Relaxed structures: Ti3Mo3Al4

Shear strain was applied to Ti3Mo3Al4 between [001] and [100]. The strain is the decrease of the right angle between them, in hundredths of a radian. Indices refer to the conventional cell of the ordered crystal (Amm2). On the tetragonal axes of the simpler crystal in which Ti and Mo aren't told apart, [001] is of the type <110> and [100] is of the type <001>. Only the atoms relaxed in the strained cells.

Ti3Mo3Al4 (Amm2), +1.12% shear strain between [001] and [100], relaxed in PBEsol (GPAW):
{"group": "Cm", "cell": {"a": 9.641, "b": 9.629, "c": 3.345, "beta": 90.64}, "sites": [["Al", "2a", 0.1286, 0, 0.999], ["Al", "2a", 0.3741, 0.5, 0.0006], ["Al", "4b", 0.4979, 0.129, 0], ["Mo", "2a", 0.3267, 0, 0.4994], ["Mo", "4b", 0.0019, 0.1718, 0.5], ["Ti", "2a", 0.1714, 0.5, 0.5005], ["Ti", "4b", 0.2498, 0.2486, 0.0002]]}

Ti3Mo3Al4 (Amm2), +2.25% shear strain between [001] and [100], relaxed in PBEsol (GPAW):
{"group": "Cm", "cell": {"a": 9.641, "b": 9.629, "c": 3.345, "beta": 91.29}, "sites": [["Al", "2a", 0.1286, 0, 0.998], ["Al", "2a", 0.3741, 0.5, 0.0013], ["Al", "4b", 0.4979, 0.129, 0], ["Mo", "2a", 0.3268, 0, 0.4988], ["Mo", "4b", 0.0019, 0.1719, 0.5], ["Ti", "2a", 0.1714, 0.5, 0.501], ["Ti", "4b", 0.2498, 0.2486, 0.0005]]}

Ti3Mo3Al4 (Amm2), +3.38% shear strain between [001] and [100], relaxed in PBEsol (GPAW):
{"group": "Cm", "cell": {"a": 9.642, "b": 9.629, "c": 3.345, "beta": 91.94}, "sites": [["Al", "2a", 0.1286, 0, 0.997], ["Al", "2a", 0.3742, 0.5, 0.0019], ["Al", "4b", 0.4979, 0.1291, 0], ["Mo", "2a", 0.3268, 0, 0.4981], ["Mo", "4b", 0.0018, 0.1719, 0.5], ["Ti", "2a", 0.1714, 0.5, 0.5015], ["Ti", "4b", 0.2498, 0.2486, 0.0008]]}
